Relaxed structures: TiFeP

In TiFeP, a fraction x of the P atoms was replaced by As. Every composition used one cell of 9 atoms with 3 of these sites, and the atoms and the lattice relaxed.

TiFeP (P-62m), relaxed in r2SCAN (VASP):
{"group": "P-62m", "cell": {"a": 5.931, "c": 3.559}, "sites": [["Fe", "3g", 0, 0.7562, 0.5], ["P", "1a", 0, 0, 0], ["P", "2d", "1/3", "2/3", 0.5], ["Ti", "3f", 0, 0.4209, 0]]}

TiFeP (P-62m), relaxed in PBEsol (GPAW):
{"group": "P-62m", "cell": {"a": 5.918, "c": 3.546}, "sites": [["Fe", "3g", 0, 0.7565, 0.5], ["P", "1a", 0, 0, 0], ["P", "2d", "1/3", "2/3", 0.5], ["Ti", "3f", 0, 0.4201, 0]]}

TiFeP (P-62m), relaxed in mBEEF (VASP):
{"group": "P-62m", "cell": {"a": 5.909, "c": 3.538}, "sites": [["Fe", "3g", 0, 0.7561, 0.5], ["P", "1a", 0, 0, 0], ["P", "2d", "1/3", "2/3", 0.5], ["Ti", "3f", 0, 0.4199, 0]]}

Ti3Fe3AsP2 (P-62m), relaxed in PBEsol (GPAW):
{"group": "P-62m", "cell": {"a": 5.935, "c": 3.65}, "sites": [["As", "1a", 0, 0, 0], ["Fe", "3g", 0, 0.7486, 0.5], ["P", "2d", "1/3", "2/3", 0.5], ["Ti", "3f", 0, 0.4323, 0]]}

Ti3Fe3AsP2 (P-62m), relaxed in mBEEF (VASP):
{"group": "P-62m", "cell": {"a": 5.926, "c": 3.634}, "sites": [["As", "1a", 0, 0, 0], ["Fe", "3g", 0, 0.7483, 0.5], ["P", "2d", "1/3", "2/3", 0.5], ["Ti", "3f", 0, 0.4346, 0]]}

Ti3Fe3As2P (P-6), relaxed in PBEsol (GPAW):
{"group": "P-6", "cell": {"a": 6.024, "c": 3.659}, "sites": [["As", "1d", "1/3", "2/3", 0.5], ["As", "1e", "2/3", "1/3", 0], ["Fe", "3k", 0.4137, 0.3214, 0.5], ["P", "1b", 0, 0, 0.5], ["Ti", "3j", 0.0871, 0.3212, 0]]}

Ti3Fe3As2P (P-6), relaxed in mBEEF (VASP):
{"group": "P-6", "cell": {"a": 6.005, "c": 3.644}, "sites": [["As", "1d", "1/3", "2/3", 0.5], ["As", "1e", "2/3", "1/3", 0], ["Fe", "3k", 0.4133, 0.3219, 0.5], ["P", "1b", 0, 0, 0.5], ["Ti", "3j", 0.089, 0.3216, 0]]}

TiFeAs (P-62m), relaxed in r2SCAN (VASP):
{"group": "P-62m", "cell": {"a": 6.121, "c": 3.695}, "sites": [["As", "1a", 0, 0, 0], ["As", "2d", "1/3", "2/3", 0.5], ["Fe", "3g", 0, 0.7575, 0.5], ["Ti", "3f", 0, 0.4223, 0]]}

TiFeAs (P-62m), relaxed in PBEsol (GPAW):
{"group": "P-62m", "cell": {"a": 6.1, "c": 3.68}, "sites": [["As", "1a", 0, 0, 0], ["As", "2d", "1/3", "2/3", 0.5], ["Fe", "3g", 0, 0.7581, 0.5], ["Ti", "3f", 0, 0.4218, 0]]}
